Relaxed structures: ScInAl6N8

One point defect at a time was put into ScInAl6N8: N vacancy (site 1 of 8); N vacancy (site 6 of 8); Sc-on-In antisite. The perfect cell has 64 atoms. Its lattice was held, and the atoms relaxed.

A neutral N vacancy (site 1 of 8) in ScInAl6N8 (P3m1), 64-atom cell, spin-polarized, relaxed in r2SCAN:
{"group": "P3m1", "cell": {"a": 6.399, "c": 20.743}, "sites": [["Al", "1a", 0, 0, 0.137], ["Al", "1a", 0, 0, 0.3711], ["Al", "1a", 0, 0, 0.6085], ["Al", "1b", "1/3", "2/3", 0.017], ["Al", "1b", "1/3", "2/3", 0.2527], ["Al", "1b", "1/3", "2/3", 0.4897], ["Al", "3d", 0.0001, 0.5, 0.6085], ["Al", "3d", 0.0013, 0.5006, 0.3709], ["Al", "3d", 0.0013, 0.5007, 0.1343], ["Al", "3d", 0.3323, 0.1662, 0.0172], ["Al", "3d", 0.3335, 0.1667, 0.4899], ["Al", "3d", 0.3386, 0.1693, 0.2519], ["In", "1b", "1/3", "2/3", 0.7432], ["In", "3d", 0.3334, 0.1667, 0.7431], ["N", "1a", 0, 0, 0.4619], ["N", "1a", 0, 0, 0.6985], ["N", "1a", 0, 0, 0.9904], ["N", "1b", "1/3", "2/3", 0.1087], ["N", "1b", "1/3", "2/3", 0.3437], ["N", "1b", "1/3", "2/3", 0.5806], ["N", "1b", "1/3", "2/3", 0.8477], ["N", "3d", 0.0002, 0.5001, 0.6985], ["N", "3d", 0.0012, 0.5006, 0.2257], ["N", "3d", 0.332, 0.166, 0.343], ["N", "3d", 0.3322, 0.1661, 0.1095], ["N", "3d", 0.3334, 0.1667, 0.5807], ["N", "3d", 0.3336, 0.1668, 0.8474], ["N", "3d", 0.5001, 0.0002, 0.991], ["N", "3d", 0.5001, 0.0003, 0.4618], ["Sc", "1a", 0, 0, 0.8857], ["Sc", "3d", 0.5001, 0.0002, 0.886]]}

A neutral N vacancy (site 1 of 8) in ScInAl6N8 (P3m1), 64-atom cell, spin-polarized, relaxed in PBEsol:
{"group": "P3m1", "cell": {"a": 6.405, "c": 20.707}, "sites": [["Al", "1a", 0, 0, 0.1359], ["Al", "1a", 0, 0, 0.3711], ["Al", "1a", 0, 0, 0.6089], ["Al", "1b", "1/3", "2/3", 0.0161], ["Al", "1b", "1/3", "2/3", 0.2523], ["Al", "1b", "1/3", "2/3", 0.4898], ["Al", "3d", 0.0001, 0.5001, 0.6089], ["Al", "3d", 0.0012, 0.5006, 0.3706], ["Al", "3d", 0.0015, 0.5008, 0.1336], ["Al", "3d", 0.3324, 0.1662, 0.0164], ["Al", "3d", 0.3336, 0.1668, 0.49], ["Al", "3d", 0.3379, 0.169, 0.2514], ["In", "1b", "1/3", "2/3", 0.744], ["In", "3d", 0.3334, 0.1667, 0.7438], ["N", "1a", 0, 0, 0.4622], ["N", "1a", 0, 0, 0.6994], ["N", "1a", 0, 0, 0.9901], ["N", "1b", "1/3", "2/3", 0.1083], ["N", "1b", "1/3", "2/3", 0.3436], ["N", "1b", "1/3", "2/3", 0.5811], ["N", "1b", "1/3", "2/3", 0.8482], ["N", "3d", 0.0002, 0.5001, 0.6994], ["N", "3d", 0.0014, 0.5007, 0.2254], ["N", "3d", 0.3318, 0.1659, 0.3428], ["N", "3d", 0.3322, 0.1661, 0.1093], ["N", "3d", 0.3334, 0.1667, 0.5812], ["N", "3d", 0.3336, 0.1668, 0.848], ["N", "3d", 0.5001, 0.0003, 0.9905], ["N", "3d", 0.5002, 0.0004, 0.4619], ["Sc", "1a", 0, 0, 0.8856], ["Sc", "3d", 0.5001, 0.0002, 0.8859]]}

A neutral N vacancy (site 6 of 8) in ScInAl6N8 (P3m1), 64-atom cell, spin-polarized, relaxed in r2SCAN:
{"group": "P3m1", "cell": {"a": 6.399, "c": 20.743}, "sites": [["Al", "1a", 0, 0, 0.0175], ["Al", "1a", 0, 0, 0.2526], ["Al", "1a", 0, 0, 0.4896], ["Al", "1c", "2/3", "1/3", 0.1349], ["Al", "1c", "2/3", "1/3", 0.3702], ["Al", "1c", "2/3", "1/3", 0.6093], ["Al", "3d", 0.0002, 0.5001, 0.2527], ["Al", "3d", 0.1663, 0.3327, 0.3705], ["Al", "3d", 0.1667, 0.3334, 0.1349], ["Al", "3d", 0.1723, 0.3446, 0.6074], ["Al", "3d", 0.5001, 0.0001, 0.0175], ["Al", "3d", 0.5009, 0.0018, 0.4883], ["In", "1a", 0, 0, 0.7431], ["In", "3d", 0.0032, 0.5016, 0.7431], ["N", "1a", 0, 0, 0.1092], ["N", "1a", 0, 0, 0.3443], ["N", "1a", 0, 0, 0.8477], ["N", "1c", "2/3", "1/3", 0.2268], ["N", "1c", "2/3", "1/3", 0.4615], ["N", "1c", "2/3", "1/3", 0.6988], ["N", "1c", "2/3", "1/3", 0.9911], ["N", "3d", 0.0001, 0.5, 0.1092], ["N", "3d", 0.0004, 0.5002, 0.3445], ["N", "3d", 0.165, 0.3299, 0.6956], ["N", "3d", 0.1662, 0.3325, 0.4625], ["N", "3d", 0.1666, 0.3333, 0.9907], ["N", "3d", 0.1667, 0.3334, 0.2267], ["N", "3d", 0.5001, 0.0003, 0.8485], ["N", "3d", 0.5009, 0.0018, 0.5792], ["Sc", "1c", "2/3", "1/3", 0.8871], ["Sc", "3d", 0.1666, 0.3332, 0.8867]]}

A neutral N vacancy (site 6 of 8) in ScInAl6N8 (P3m1), 64-atom cell, spin-polarized, relaxed in PBEsol:
{"group": "P3m1", "cell": {"a": 6.405, "c": 20.707}, "sites": [["Al", "1a", 0, 0, 0.0167], ["Al", "1a", 0, 0, 0.2522], ["Al", "1a", 0, 0, 0.4901], ["Al", "1c", "2/3", "1/3", 0.1343], ["Al", "1c", "2/3", "1/3", 0.3701], ["Al", "1c", "2/3", "1/3", 0.6096], ["Al", "3d", 0.0002, 0.5001, 0.2524], ["Al", "3d", 0.1663, 0.3326, 0.3704], ["Al", "3d", 0.1667, 0.3334, 0.1343], ["Al", "3d", 0.1716, 0.3432, 0.6078], ["Al", "3d", 0.5001, 0.0001, 0.0166], ["Al", "3d", 0.5009, 0.0019, 0.4885], ["In", "1a", 0, 0, 0.744], ["In", "3d", 0.0025, 0.5013, 0.7437], ["N", "1a", 0, 0, 0.1088], ["N", "1a", 0, 0, 0.3444], ["N", "1a", 0, 0, 0.848], ["N", "1c", "2/3", "1/3", 0.2267], ["N", "1c", "2/3", "1/3", 0.4619], ["N", "1c", "2/3", "1/3", 0.6995], ["N", "1c", "2/3", "1/3", 0.9902], ["N", "3d", 0, 0.5, 0.1088], ["N", "3d", 0.0004, 0.5002, 0.3447], ["N", "3d", 0.1651, 0.3301, 0.6967], ["N", "3d", 0.1662, 0.3324, 0.463], ["N", "3d", 0.1666, 0.3333, 0.99], ["N", "3d", 0.1667, 0.3334, 0.2266], ["N", "3d", 0.5, 0.0001, 0.8485], ["N", "3d", 0.501, 0.0021, 0.5799], ["Sc", "1c", "2/3", "1/3", 0.8866], ["Sc", "3d", 0.1667, 0.3333, 0.8864]]}

A neutral Sc-on-In antisite in ScInAl6N8 (P3m1), 64-atom cell, relaxed in r2SCAN:
{"group": "P3m1", "cell": {"a": 6.399, "c": 20.743}, "sites": [["Al", "1a", 0, 0, 0.0164], ["Al", "1a", 0, 0, 0.2532], ["Al", "1a", 0, 0, 0.4899], ["Al", "1c", "2/3", "1/3", 0.1347], ["Al", "1c", "2/3", "1/3", 0.3717], ["Al", "1c", "2/3", "1/3", 0.6081], ["Al", "3d", 0.0002, 0.5001, 0.4901], ["Al", "3d", 0.0002, 0.5001, 0.0166], ["Al", "3d", 0.1665, 0.3331, 0.6084], ["Al", "3d", 0.1666, 0.3333, 0.1347], ["Al", "3d", 0.1667, 0.3334, 0.3716], ["Al", "3d", 0.5, 0, 0.2532], ["In", "3d", 0.0008, 0.5004, 0.7422], ["N", "1a", 0, 0, 0.1079], ["N", "1a", 0, 0, 0.3447], ["N", "1a", 0, 0, 0.5812], ["N", "1a", 0, 0, 0.8467], ["N", "1c", "2/3", "1/3", 0.2262], ["N", "1c", "2/3", "1/3", 0.4632], ["N", "1c", "2/3", "1/3", 0.6985], ["N", "1c", "2/3", "1/3", 0.9889], ["N", "3d", 0.0002, 0.5001, 0.5816], ["N", "3d", 0.1616, 0.3233, 0.6993], ["N", "3d", 0.1667, 0.3333, 0.2262], ["N", "3d", 0.1667, 0.3335, 0.463], ["N", "3d", 0.1667, 0.3335, 0.9889], ["N", "3d", 0.5, 0, 0.108], ["N", "3d", 0.5, 0.0001, 0.3446], ["N", "3d", 0.5001, 0.0003, 0.8468], ["Sc", "1a", 0, 0, 0.7425], ["Sc", "1c", "2/3", "1/3", 0.8853], ["Sc", "3d", 0.1662, 0.3323, 0.8851]]}

A neutral Sc-on-In antisite in ScInAl6N8 (P3m1), 64-atom cell, relaxed in PBEsol:
{"group": "P3m1", "cell": {"a": 6.405, "c": 20.707}, "sites": [["Al", "1a", 0, 0, 0.0156], ["Al", "1a", 0, 0, 0.2528], ["Al", "1a", 0, 0, 0.49], ["Al", "1c", "2/3", "1/3", 0.1341], ["Al", "1c", "2/3", "1/3", 0.3716], ["Al", "1c", "2/3", "1/3", 0.6084], ["Al", "3d", 0.0002, 0.5001, 0.4902], ["Al", "3d", 0.0002, 0.5001, 0.0158], ["Al", "3d", 0.1665, 0.3331, 0.6088], ["Al", "3d", 0.1666, 0.3332, 0.1341], ["Al", "3d", 0.1667, 0.3334, 0.3715], ["Al", "3d", 0.5, 0, 0.2528], ["In", "3d", 0.0009, 0.5005, 0.7428], ["N", "1a", 0, 0, 0.1075], ["N", "1a", 0, 0, 0.3447], ["N", "1a", 0, 0, 0.5817], ["N", "1a", 0, 0, 0.8471], ["N", "1c", "2/3", "1/3", 0.226], ["N", "1c", "2/3", "1/3", 0.4635], ["N", "1c", "2/3", "1/3", 0.6993], ["N", "1c", "2/3", "1/3", 0.9883], ["N", "3d", 0, 0.5, 0.1075], ["N", "3d", 0.0002, 0.5001, 0.5822], ["N", "3d", 0.1612, 0.3224, 0.7001], ["N", "3d", 0.1667, 0.3333, 0.226], ["N", "3d", 0.1667, 0.3335, 0.4633], ["N", "3d", 0.1667, 0.3335, 0.9882], ["N", "3d", 0.5, 0.0001, 0.3447], ["N", "3d", 0.5002, 0.0003, 0.8473], ["Sc", "1a", 0, 0, 0.7435], ["Sc", "1c", "2/3", "1/3", 0.8852], ["Sc", "3d", 0.1661, 0.3323, 0.8849]]}
